Relaxed structures: ScN

The outermost plane of Sc on both faces of a (001) film of ScN was replaced by Al, Ti or In. The film has 12 atoms in its cell. They relaxed, at the in-plane lattice that an earlier step gave it.

A (001) film of ScN, about 14 Å thick, relaxed in PBE (Quantum ESPRESSO):
12
Lattice="3.1946 0 0 0 3.1946 0 0 0 24.2953" pbc="T T F"
N 0 0 6.567
Sc 1.597 1.597 6.58
Sc 0 0 8.766
N 1.597 1.597 8.759
N 0 0 11.024
Sc 1.597 1.597 11.022
Sc 0 0 13.273
N 1.597 1.597 13.271
N 0 0 15.537
Sc 1.597 1.597 15.529
Sc 0 0 17.715
N 1.597 1.597 17.728

A (001) film of ScN, about 14 Å thick, with Al for the outermost Sc, relaxed in PBE (Quantum ESPRESSO):
12
Lattice="3.1946 0 0 0 3.1946 0 0 0 24.195" pbc="T T F"
N 0 0 6.555
Al 1.597 1.597 6.695
Sc 0 0 8.702
N 1.597 1.597 8.69
N 0 0 10.979
Sc 1.597 1.597 10.972
Sc 0 0 13.223
N 1.597 1.597 13.216
N 0 0 15.505
Sc 1.597 1.597 15.493
Al 0 0 17.5
N 1.597 1.597 17.64

A (001) film of ScN, about 14 Å thick, with Ti for the outermost Sc, spin-polarized, relaxed in PBE (Quantum ESPRESSO):
12
Lattice="3.1946 0 0 0 3.1946 0 0 0 24.195" pbc="T T F"
N 0 0 6.573
Ti 1.597 1.597 6.718
N 1.597 1.597 8.661
Sc 0 0 8.771
N 0 0 10.971
Sc 1.597 1.597 10.999
Sc 0 0 13.196
N 1.597 1.597 13.224
Sc 1.597 1.597 15.425
N 0 0 15.534
Ti 0 0 17.477
N 1.597 1.597 17.622

A (001) film of ScN, about 14 Å thick, with In for the outermost Sc, relaxed in PBE (Quantum ESPRESSO):
12
Lattice="3.1946 0 0 0 3.1946 0 0 0 24.195" pbc="T T F"
N 0 0 6.38
In 1.597 1.597 6.351
Sc 0 0 8.707
N 1.597 1.597 8.743
N 0 0 10.969
Sc 1.597 1.597 10.973
Sc 0 0 13.222
N 1.597 1.597 13.226
N 0 0 15.452
Sc 1.597 1.597 15.488
In 0 0 17.844
N 1.597 1.597 17.815
